Pb2Sn4S4TeSe (Cm)

This crystal was derived from PbSn2S2Se (Cmc21) by making a 1 + 1 superlattice of Se and Te (001) planes ({110} on the underlying tetragonal axes).

How was it computed?
We optimised the atoms and lattice with plane-wave r2SCAN in VASP, keeping the symmetry. We then ran the hybrid HSE06 (VASP) on the result. For comparison we relaxed it with PBEsol (VASP).

Computing times, on virtual CPUs of a shared Intel Xeon server
Method | k-points | One run
r2SCAN (VASP) | 5×5×5 | not given
r2SCAN (GPAW) | 5×5×5 | 12 min on 8 CPUs
PBEsol (VASP) | 5×5×5 | not given
mBJ (VASP) | 5×5×5 | not given
mTASK (VASP) | 5×5×5 | not given
HSE06 (VASP) | 3×3×3 | not given
One run is the wall time to compute the 12-atom cell from scratch, at fixed geometry with those k-points, plus any analysis of its bands, orbitals and charges, which differs between methods.

Spin-orbit coupling is left out of the properties listed below, though the crystal holds Pb and Te. The formation energy's elemental references include the S8 molecule.

What does the calculation predict?
Method | Band gap (eV) | Formation energy (eV/atom) | Volume per atom (Å³) | Harmonic-mean electron mass (m_e)
r2SCAN | 1.06 | −0.452 | 29.94 | 0.327
HSE06 | 1.24 | n/a | n/a | n/a
PBEsol | 0.44 | −0.407 | 27.54 | 0.251

In r2SCAN the gap is nearly direct. mTASK in the program VASP disagrees on the band gap, giving 1.77 eV.

What is known of its stability?
At 0 K, the machine-learned potential PET-MAD-S 1.6 finds it unstable against strain.

Where are the atoms?
{"space_group": "Cm (No. 8)", "abc_angstrom": [6.342, 18.204, 6.225], "angles": [90, 90.31, 90], "sites": [["S", "4b", 0.3229, 0.3372, 0.0412], ["S", "4b", 0.1861, 0.1612, 0.5447], ["Te", "2a", 0.7267, 0, 0.5137], ["Se", "2a", 0.2423, 0, 0.0058], ["Sn", "4b", 0.2849, 0.3299, 0.4614], ["Sn", "4b", 0.2233, 0.1616, 0.966], ["Pb", "2a", 0.7642, 0, 0.0093], ["Pb", "2a", 0.2322, 0, 0.4962]]}